Crystal record: Sn3CdZnSe5 (Cm)

This crystal was built from Pb3CdZnTe5 (Cm; itself made from PbTe by substitution) by replacing Te by Se, then replacing Pb by Sn.

We optimised the atoms and lattice with plane-wave PBE in VASP, keeping the symmetry. For comparison we relaxed it with the machine-learned potential PET-OMat-S.

Computing times, on virtual CPUs of a shared server
Method | k-points | One run
PBE (VASP) | 6×6×6 | 2.8 min on 4 CPUs
PET-OMat-S | n/a | under 1 s on 1 CPU
One run is the wall time to compute the 10-atom cell from scratch, at fixed geometry with those k-points, plus any analysis of its bands, orbitals and charges, which differs between methods.

A machine-learned potential finds that this structure, once disturbed, distorts and gains at least 17 meV per atom.

Method | Band gap (eV) | Formation energy (eV/atom) | Volume per atom (Å³)
PBE | 0.09 | −0.423 | 26.14
PET-OMat-S | n/a | −0.434 | 26.15

The hybrid HSE06@PBE in the program GPAW has no result, as it needs a gap in the underlying bands, and they have none.

At 0 K, PET-OMat-S finds it unstable, with imaginary vibration at the zone centre (down to 51i cm⁻¹).

The crystal is monoclinic, Cm (No. 8), with a = 13.731 Å, b = 4.081 Å, c = 10.379 Å, β = 116.0°. Its sites are Zn 2a (0.4235, 0, 0.1342); Cd 2a (0.8196, 0, 0.7365); Se 2a (0.9850, 0, 0.0079), 2a (0.1870, 0, 0.7686), 2a (0.3789, 0, 0.5945), 2a (0.5877, 0, 0.3765), 2a (0.8041, 0, 0.1629); Sn 2a (0.6049, 0, 0.9091), 2a (0.0016, 0, 0.5050), 2a (0.2077, 0, 0.3048). Zn has 5 Se at 2.54 to 2.75 Å; Cd has 5 Se at 2.74 to 2.85 Å; Sn has 6 Se at 2.80 to 3.39 Å.